Computed properties of CaAlSb (I4/mmm)

This crystal was modelled from CaMgSb (I4/mmm) by replacing Mg by Al.

Method
Structure relaxed by r2SCAN in the program VASP. Relaxed separately: PBEsol (VASP), the machine-learned potential PET-OMAD-S and MS-PBEl (VASP).

Computing times, on virtual CPUs of a shared Intel Xeon server
Method | k-points | One run
r2SCAN (VASP) | 9×9×9 | 4.3 min on 1 CPU
PBEsol (VASP) | 9×9×9 | 82 s on 1 CPU
LAK (VASP) | 9×9×9 | 8.2 min on 1 CPU
MS-PBEl (VASP) | 9×9×9 | 3.5 min on 2 CPUs
HSE12s (VASP) | 5×5×5 | 13 min on 12 CPUs
PET-OMAD-S | n/a | under 1 s on 1 CPU
One run is the wall time to compute the 6-atom cell from scratch, at fixed geometry with those k-points, plus any analysis of its bands, orbitals and charges, which differs between methods.

MS-PBEl is a meta-GGA “made simple”, meant for molecules on metals. The density of states is a broadened average over interpolated bands, and can be 20% or more from the value at the Fermi level itself.

Properties
Property | Method and value
Formation energy (eV/atom) | r2SCAN gives −0.542, PBEsol gives −0.514, PET-OMAD-S gives −0.572, MS-PBEl gives −0.466
Volume per atom (Å³) | r2SCAN gives 25.36, PBEsol gives 24.60, PET-OMAD-S gives 24.29, MS-PBEl gives 25.99
Bulk modulus (GPa) | PET-OMAD-S gives 46
Density of states at E_F (states/eV per atom) | r2SCAN gives 0.44, PBEsol gives 0.47, MS-PBEl gives 0.45
Highest phonon at Γ (cm⁻¹) | PBEsol gives 246, PET-OMAD-S gives 263

It has no band gap in r2SCAN, and the states at the Fermi level are mainly Sb p and Al s.

Stability
At 0 K, PBEsol finds almost no stiffness against one strain.

Structure
data_CaAlSb
_symmetry_space_group_name_H-M 'I4/mmm'
_symmetry_Int_Tables_number 139
_cell_length_a 4.445
_cell_length_b 4.445
_cell_length_c 15.406
_cell_angle_alpha 90
_cell_angle_beta 90
_cell_angle_gamma 90
loop_
_atom_site_label
_atom_site_fract_x
_atom_site_fract_y
_atom_site_fract_z
Al1 0 0.5 0
Ca1 0 0 0.1571
Sb1 0 0 0.3658